Relaxed structures: TiZrPTe2

One point defect at a time was put into a sheet of TiZrPTe2: Te-on-P antisite (next to 4 Ti and 2 Zr); Te vacancy (next to 2 Ti and 1 Zr); Te vacancy (next to 1 Ti and 2 Zr). The perfect cell has 20 atoms. Its lattice was held, and the atoms relaxed.

A sheet of TiZrPTe2, relaxed in PBE (VASP):
20
Lattice="3.7396 6.4979 0 -7.4792 0 0 0 0 19.5309" pbc="T T F"
Te -3.74 2.265 6.465
Te 0 2.265 6.465
Te -1.87 5.315 6.562
Te 1.87 5.315 6.562
Zr -5.609 1.086 8.336
Zr -1.87 1.086 8.336
Ti -3.74 4.331 8.435
Ti 0 4.331 8.435
P -3.74 0 9.765
P 0 0 9.765
P -1.87 3.249 9.765
P 1.87 3.249 9.765
Ti -3.74 2.167 11.096
Ti 0 2.167 11.096
Zr -1.87 5.412 11.195
Zr 1.87 5.412 11.195
Te -5.609 1.183 12.969
Te -1.87 1.183 12.969
Te -3.74 4.233 13.066
Te 0 4.233 13.066

A neutral Te-on-P antisite (next to 4 Ti and 2 Zr) in a sheet of TiZrPTe2, 20-atom cell, relaxed in PBE (VASP):
20
Lattice="3.7396 6.4979 0 -7.4792 0 0 0 0 19.5309" pbc="T T F"
Te -1.87 5.314 6.333
Te -3.738 2.263 6.445
Te -0.002 2.263 6.445
Te 1.87 5.301 6.564
Zr -5.609 0.905 8.223
Zr -1.87 1.083 8.317
Ti -3.55 4.413 8.344
Ti -0.19 4.413 8.344
P -3.74 0 9.765
P 0 0 9.765
P -1.87 3.249 9.765
Te 1.87 3.249 9.765
Ti -3.55 2.085 11.187
Ti -0.19 2.085 11.187
Zr -1.87 5.415 11.214
Zr 1.87 5.593 11.307
Te -5.609 1.197 12.967
Te -3.738 4.235 13.086
Te -0.002 4.235 13.086
Te -1.87 1.184 13.198

A neutral Te vacancy (next to 2 Ti and 1 Zr) in a sheet of TiZrPTe2, 20-atom cell, relaxed in PBE (VASP):
19
Lattice="3.7396 6.4979 0 -7.4792 0 0 0 0 19.5309" pbc="T T F"
Te -3.743 2.269 6.484
Te 0.004 2.269 6.484
Te -1.87 5.326 6.583
Te 1.87 5.328 6.56
Zr -1.87 1.072 8.35
Zr -5.609 1.089 8.383
Ti -3.762 4.351 8.441
Ti 0.022 4.351 8.441
P -1.87 3.295 9.721
P -7.475 0.002 9.8
P -3.744 0.002 9.8
P -5.609 3.241 9.797
Ti -3.621 2.228 11.004
Ti -0.119 2.228 11.004
Zr -1.87 5.342 11.189
Zr 1.87 5.406 11.213
Te -1.87 1.189 12.965
Te -3.743 4.155 13.061
Te 0.003 4.155 13.061

A neutral Te vacancy (next to 1 Ti and 2 Zr) in a sheet of TiZrPTe2, 20-atom cell, relaxed in PBE (VASP):
19
Lattice="3.7396 6.4979 0 -7.4792 0 0 0 0 19.5309" pbc="T T F"
Te -3.74 2.255 6.461
Te 0 2.269 6.478
Te -1.866 5.306 6.582
Te 1.866 5.306 6.582
Zr -5.599 1.086 8.345
Zr -1.88 1.086 8.345
Ti -3.74 4.303 8.439
Ti 0 4.328 8.489
P -3.74 0.003 9.782
P -1.87 3.253 9.782
P 1.87 3.253 9.782
P -3.74 6.454 9.756
Ti 0 2.065 10.99
Ti -3.74 2.171 11.096
Zr -1.903 5.439 11.177
Zr 1.903 5.439 11.177
Te -5.667 1.226 12.953
Te -1.812 1.226 12.953
Te -3.74 4.284 13.075
